Relaxed structures: Zn3Sb2

In Zn3Sb2, every Sb atom was replaced by P or Bi. Each began in the structure of Zn3Sb2, and the atoms and the lattice relaxed within its symmetry.

Zn3Sb2 (Pn-3m), unstable to distortion according to a learned potential, relaxed in LDA (SIESTA):
{"group": "Pn-3m", "origin": 2, "cell": {"a": 6.147}, "sites": [["Sb", "4b", 0, 0, 0], ["Zn", "6d", 0.25, 0.25, 0.75]]}

Zn3P2 (Pn-3m), unstable to distortion according to a learned potential, relaxed in r2SCAN (VASP):
{"group": "Pn-3m", "origin": 2, "cell": {"a": 5.647}, "sites": [["P", "4b", 0, 0, 0], ["Zn", "6d", 0.25, 0.25, 0.75]]}

Zn3P2 (Pn-3m), unstable to distortion according to a learned potential, relaxed in LDA (SIESTA):
{"group": "Pn-3m", "origin": 2, "cell": {"a": 5.548}, "sites": [["P", "4b", 0, 0, 0], ["Zn", "6d", 0.25, 0.25, 0.75]]}

Zn3Bi2 (Pn-3m), unstable to distortion according to a learned potential, relaxed in r2SCAN (VASP):
{"group": "Pn-3m", "origin": 2, "cell": {"a": 6.486}, "sites": [["Bi", "4b", 0, 0, 0], ["Zn", "6d", 0.25, 0.25, 0.75]]}

Zn3Bi2 (Pn-3m), unstable to distortion according to a learned potential, relaxed in LDA (SIESTA):
{"group": "Pn-3m", "origin": 2, "cell": {"a": 6.343}, "sites": [["Bi", "4b", 0, 0, 0], ["Zn", "6d", 0.25, 0.25, 0.75]]}

Zn3Bi2 (Pn-3m), held on the lattice of Zn3Sb2, relaxed in r2SCAN (VASP):
{"group": "Pn-3m", "origin": 2, "cell": {"a": 6.28}, "sites": [["Bi", "4b", 0, 0, 0], ["Zn", "6d", 0.25, 0.25, 0.75]]}

Zn3Bi2 (Pn-3m), held on the lattice of Zn3Sb2, relaxed in PBEsol (VASP):
{"group": "Pn-3m", "origin": 2, "cell": {"a": 6.246}, "sites": [["Bi", "4b", 0, 0, 0], ["Zn", "6d", 0.25, 0.25, 0.75]]}

Zn3Bi2 (Pn-3m), held on the lattice of Zn3Sb2, relaxed in LDA (SIESTA):
{"group": "Pn-3m", "origin": 2, "cell": {"a": 6.148}, "sites": [["Bi", "4b", 0, 0, 0], ["Zn", "6d", 0.25, 0.25, 0.75]]}
